Al3Ga3Sb2As4 (Pc)

Al3Ga3Sb2As4 was modelled from Ga3PAs2 (P3m1; itself made from GaAs by substitution) by replacing P by Sb, then making a 2 + 2 superlattice of Ga and Al (11-20) planes ({110} on the underlying cubic axes).

We optimised the atoms and lattice with plane-wave PBE in VASP, keeping the symmetry. We then ran the hybrid PBE0 (VASP) on the result. For comparison we relaxed it with the machine-learned potential PET-OMAD-S.

Computing times, on virtual CPUs of a shared server
Method | k-points | One run
PBE (VASP) | 3×3×2 | 5.6 min on 2 CPUs
PBE0 (VASP) | 2×1×1 | 6.1 min on 2 CPUs
PET-OMAD-S | n/a | under 1 s on 1 CPU
One run is the wall time to compute the 24-atom cell from scratch, at fixed geometry with those k-points, plus any analysis of its bands, orbitals and charges, which differs between methods.

Property | Method and value
Band gap (eV) | PBE gives 0.00, PBE0 gives 1.43
Formation energy (eV/atom) | PBE gives −0.296, PET-OMAD-S gives −0.257
Volume per atom (Å³) | PBE gives 25.80, PET-OMAD-S gives 24.76
Bulk modulus (GPa) | PET-OMAD-S gives 58

It has no band gap in PBE.

At 0 K, PET-OMAD-S finds no imaginary vibration at the zone centre.

data_Al3Ga3Sb2As4
_symmetry_space_group_name_H-M 'Pc'
_symmetry_Int_Tables_number 7
_cell_length_a 10.248
_cell_length_b 8.36
_cell_length_c 7.228
_cell_angle_alpha 90
_cell_angle_beta 90.05
_cell_angle_gamma 90
loop_
_atom_site_label
_atom_site_fract_x
_atom_site_fract_y
_atom_site_fract_z
Sb1 0.2472 0.1247 0.4997
Sb2 0.2497 0.374 0.0003
Al1 0.9847 0.1245 0.4999
Ga1 0.9876 0.3751 0.0001
Al2 0.3501 0.1238 0.1675
Ga2 0.3467 0.6251 0.166
Al3 0.6667 0.1252 0.8332
Ga3 0.6667 0.376 0.3337
As1 0.5916 0.1243 0.166
As2 0.5893 0.6259 0.1672
As3 0.9095 0.1248 0.8325
As4 0.9103 0.3747 0.3338